Crystal record: MgZnHg4Se6 (Cm)

MgZnHg4Se6 was modelled from MgHg2Se3 (Imm2) by replacing 50% of the Mg by Zn in an ordered pattern.

We optimised the atoms and lattice with plane-wave PBEsol in VASP, keeping the symmetry. For comparison we relaxed it with the hybrid HSE06 (VASP) and the machine-learned potential PET-OMat-S+D3(BJ).

Computing times, on virtual CPUs of a shared Intel Xeon server
Method | k-points | One run
PBEsol (VASP) | 4×4×4 | 4.7 min on 1 CPU
r2SCAN (VASP) | 4×4×4 | 3.3 min on 8 CPUs
LC-ωPBE (VASP) | 2×2×2 | 1.7 min on 12 CPUs
HSE06 (VASP) | 2×2×2 | 2.1 min on 12 CPUs
PET-OMat-S+D3(BJ) | n/a | under 1 s on 1 CPU
One run is the wall time to compute the 12-atom cell from scratch, at fixed geometry with those k-points, plus any analysis of its bands, orbitals and charges, which differs between methods. Semilocal runs correct the energies, forces and stresses of HSE06 (VASP) for a coarse k-mesh, and a single run's time leaves them out.

Spin-orbit coupling is left out of the properties listed below, though the crystal holds Hg. The HSE06 k-mesh is coarse, which can put its gap about 0.1 eV off.

Property | PBEsol | HSE06 | PET-OMat-S+D3(BJ)
Band gap (eV) | 0.00 | 0.76 | n/a
Formation energy (eV/atom) | −0.434 | −0.580 | −0.403
Volume per atom (Å³) | 27.29 | 27.70 | 27.60
Bulk modulus (GPa) | 52 | n/a | 49
Harmonic-mean electron mass (m_e) | n/a | 0.066 | n/a
Harmonic-mean hole mass (m_e) | n/a | 0.18 | n/a

It has no band gap in PBEsol.

At 0 K, PBEsol finds no imaginary vibration at the zone centre.

data_MgZnHg4Se6
_symmetry_space_group_name_H-M 'Cm'
_symmetry_Int_Tables_number 8
_cell_length_a 7.371
_cell_length_b 12.761
_cell_length_c 7.373
_cell_angle_alpha 90
_cell_angle_beta 109.21
_cell_angle_gamma 90
loop_
_atom_site_label
_atom_site_fract_x
_atom_site_fract_y
_atom_site_fract_z
Zn1 0.9991 0 0.0027
Mg1 0.4998 0 0.4992
Se1 0.3527 0 0.1283
Se2 0.8699 0 0.6495
Se3 0.3796 0.3431 0.1203
Se4 0.3782 0.1642 0.6219
Hg1 0.4986 0.3384 0.5015
Hg2 0.4967 0.1658 0.0025

Mg has 4 Se at 2.56 to 2.59 Å; Zn has 4 Se at 2.46 Å; Hg has 4 Se at 2.64 to 2.67 Å.